Relaxed structures: Zr3MoN4

In Zr3MoN4, one Zr atom in 12 (site 2 of 2) was replaced by Ti, Sn or Hf. All runs used one cell of 32 atoms, in which the atoms and the lattice relaxed.

Zr3MoN4 (P-6m2), relaxed in rSCAN (VASP):
{"group": "P-6m2", "cell": {"a": 3.094, "c": 11.055}, "sites": [["Mo", "1a", 0, 0, 0], ["N", "2i", "2/3", "1/3", 0.1153], ["N", "2i", "2/3", "1/3", 0.3746], ["Zr", "1b", 0, 0, 0.5], ["Zr", "2h", "1/3", "2/3", 0.2508]]}

Ti substituting for Zr (site 2 of 2) in Zr3MoN4 (P-6m2), 1 in 12, relaxed in PBE (VASP):
{"group": "P-6m2", "cell": {"a": 6.187, "c": 11.035}, "sites": [["Mo", "1a", 0, 0, 0], ["Mo", "3j", 0.0004, 0.5002, 0], ["N", "2h", "1/3", "2/3", 0.1158], ["N", "2h", "1/3", "2/3", 0.3749], ["N", "6n", 0.3269, 0.1634, 0.3768], ["N", "6n", 0.3338, 0.1669, 0.1161], ["Ti", "1b", 0, 0, 0.5], ["Zr", "2i", "2/3", "1/3", 0.252], ["Zr", "3k", 0.5002, 0.0003, 0.5], ["Zr", "6n", 0.1662, 0.3324, 0.2519]]}

Sn substituting for Zr (site 2 of 2) in Zr3MoN4 (P-6m2), 1 in 12, relaxed in PBE (VASP):
{"group": "P-6m2", "cell": {"a": 6.222, "c": 11.195}, "sites": [["Mo", "1a", 0, 0, 0], ["Mo", "3j", 0.0002, 0.5001, 0], ["N", "2h", "1/3", "2/3", 0.1151], ["N", "2h", "1/3", "2/3", 0.3739], ["N", "6n", 0.3322, 0.1661, 0.1137], ["N", "6n", 0.3451, 0.1725, 0.3667], ["Sn", "1b", 0, 0, 0.5], ["Zr", "2i", "2/3", "1/3", 0.2456], ["Zr", "3k", 0.5013, 0.0026, 0.5], ["Zr", "6n", 0.1667, 0.3335, 0.2482]]}

Hf substituting for Zr (site 2 of 2) in Zr3MoN4 (P-6m2), 1 in 12, relaxed in PBE (VASP):
{"group": "P-6m2", "cell": {"a": 6.213, "c": 11.056}, "sites": [["Hf", "1b", 0, 0, 0.5], ["Mo", "1a", 0, 0, 0], ["Mo", "3j", 0.5001, 0.0002, 0], ["N", "2h", "1/3", "2/3", 0.1156], ["N", "2h", "1/3", "2/3", 0.3742], ["N", "6n", 0.3302, 0.1651, 0.3752], ["N", "6n", 0.3336, 0.1668, 0.1159], ["Zr", "2i", "2/3", "1/3", 0.251], ["Zr", "3k", 0.0003, 0.5002, 0.5], ["Zr", "6n", 0.1667, 0.3335, 0.2504]]}

Hf substituting for Zr (site 2 of 2) in Zr3MoN4 (P-6m2), 1 in 12, relaxed in rSCAN (VASP):
{"group": "P-6m2", "cell": {"a": 6.182, "c": 11.045}, "sites": [["Hf", "1b", 0, 0, 0.5], ["Mo", "1a", 0, 0, 0], ["Mo", "3j", 0.5001, 0.0001, 0], ["N", "2h", "1/3", "2/3", 0.1154], ["N", "2h", "1/3", "2/3", 0.3748], ["N", "6n", 0.3297, 0.1649, 0.3759], ["N", "6n", 0.3335, 0.1668, 0.1156], ["Zr", "2i", "2/3", "1/3", 0.2515], ["Zr", "3k", 0.0003, 0.5001, 0.5], ["Zr", "6n", 0.1668, 0.3335, 0.2508]]}
